Computed properties of Sr2CrO3 (Immm)

This crystal was derived from Sr2CuO3 (Immm) by replacing Cu by Cr.

How was it computed?
The DFT code relaxed the cell in r2SCAN, with the DFT code's soft PAW datasets, plane waves to 500 eV, Gaussian smearing of 0.1 eV. A copy was also relaxed with the hybrid HSE06 and PBEsol.

Computing times, on virtual CPUs of a shared AMD EPYC server
Method | k-points | One run
r2SCAN | 10×10×10 | 2.7 min on 1 CPU
PBEsol | 10×10×10 | 75 s on 1 CPU
HSE06 | 10×10×10 | 60 s on 16 CPUs
PBEsol+DMFT (w2dynamics) | 10×10×10 | not given
One run is the wall time to compute the 6-atom cell from scratch, at fixed geometry with those k-points, plus any analysis of its bands, orbitals and charges, which differs between methods. DMFT's k-points and times are for primitive cells, which can have fewer atoms, and one run covers its bands and all the iterations of its loop.

The density of states is a broadened average over interpolated bands, and can be 20% or more from the value at the Fermi level itself. Bulk Sr2CrO3 was computed with parallel spins. At its relaxed geometry under PBEsol, the lower of two antiparallel starts ends about 55 meV per magnetic atom lower, so the moment, gap and stability given are not the ground state's. That test may not hold for r2SCAN, which finds much larger moments.

What does the calculation predict?
Band gap (eV): r2SCAN gives 0.04, HSE06 gives 1.44, PBEsol gives 0.00
Formation energy (eV/atom): r2SCAN gives −2.648, HSE06 gives −2.519
Spin moment per atom (μB): r2SCAN gives 0.66, HSE06 gives 0.67, PBEsol gives 0.49
Volume per atom (Å³): r2SCAN gives 14.96, HSE06 gives 14.95
Bulk modulus (GPa): r2SCAN gives 106
Density of states at E_F (states/eV per atom): PBEsol gives 0.30

The r2SCAN gap is so narrow that the bands may be crossed or inverted. Dynamical mean-field theory (PBEsol+DMFT in w2dynamics; U = 5.7 eV and J = 0.7 eV on Cr d; a static U of 8 eV on O p) describes the paramagnet at 600 K. Such results depend on U and J, and a gap is typically 0.6 eV off. The paramagnet is an insulator, whose states are 74% Cr d just below the gap and 59% just above. It has a gap of about 2.2 eV and unscreened d moments of up to 3.8 μB.

What is known of its stability?
At 0 K, PBEsol finds no imaginary vibration at the zone centre.

Where are the atoms?
{"space_group": "Immm (No. 71)", "abc_angstrom": [3.532, 3.943, 12.892], "angles": [90, 90, 90], "sites": [["O", "2d", 0, 0.5, 0], ["O", "4i", 0, 0, 0.1566], ["Cr", "2a", 0, 0, 0], ["Sr", "4i", 0, 0, 0.3501]]}